Relaxed structures: Ta2MoCo

Films of Ta2MoCo with (110) faces were cut to different thicknesses. Each has the bulk's composition, and bare surfaces. The in-plane lattice was held at the bulk's, and all atoms relaxed.

Ta2MoCo (Fm-3m), spin-polarized, relaxed in PBEsol (VASP):
{"group": "Fm-3m", "cell": {"a": 6.24}, "sites": [["Co", "4a", 0, 0, 0], ["Mo", "4b", 0, 0, 0.5], ["Ta", "8c", 0.25, 0.25, 0.25]]}

The (110) surface of Ta2MoCo (Fm-3m), 4.4 Å film, relaxed in PBEsol (VASP):
8
Lattice="4.4122 0 0 0 6.2398 0 0 0 15.206" pbc="T T F"
Mo 2.206 0 6.52
Ta 0 1.603 6.606
Ta 0 4.637 6.606
Co 2.206 3.12 6.723
Co 0 0 8.483
Ta 2.206 1.517 8.6
Ta 2.206 4.722 8.6
Mo 0 3.12 8.686

The (110) surface of Ta2MoCo (Fm-3m), 6.6 Å film, spin-polarized, relaxed in PBEsol (VASP):
12
Lattice="4.4122 0 0 0 6.2398 0 0 0 17.412" pbc="T T F"
Mo 2.206 0 6.532
Ta 0 1.573 6.551
Ta 0 4.667 6.551
Co 2.206 3.12 6.713
Co 0 0 8.706
Ta 2.206 1.515 8.706
Mo 0 3.12 8.706
Ta 2.206 4.724 8.706
Co 2.206 3.12 10.699
Mo 2.206 0 10.88
Ta 0 1.573 10.861
Ta 0 4.667 10.861

The (110) surface of Ta2MoCo (Fm-3m), 8.8 Å film, spin-polarized, relaxed in PBEsol (VASP):
16
Lattice="4.4122 0 0 0 6.2398 0 0 0 19.618" pbc="T T F"
Mo 2.206 0 6.549
Ta 0 1.575 6.552
Ta 0 4.665 6.552
Co 2.206 3.12 6.711
Co 0 0 8.701
Ta 2.206 1.542 8.673
Mo 0 3.12 8.719
Ta 2.206 4.698 8.673
Mo 2.206 0 10.899
Ta 0 1.578 10.945
Co 2.206 3.12 10.917
Ta 0 4.662 10.945
Co 0 0 12.907
Ta 2.206 1.545 13.066
Mo 0 3.12 13.069
Ta 2.206 4.695 13.066
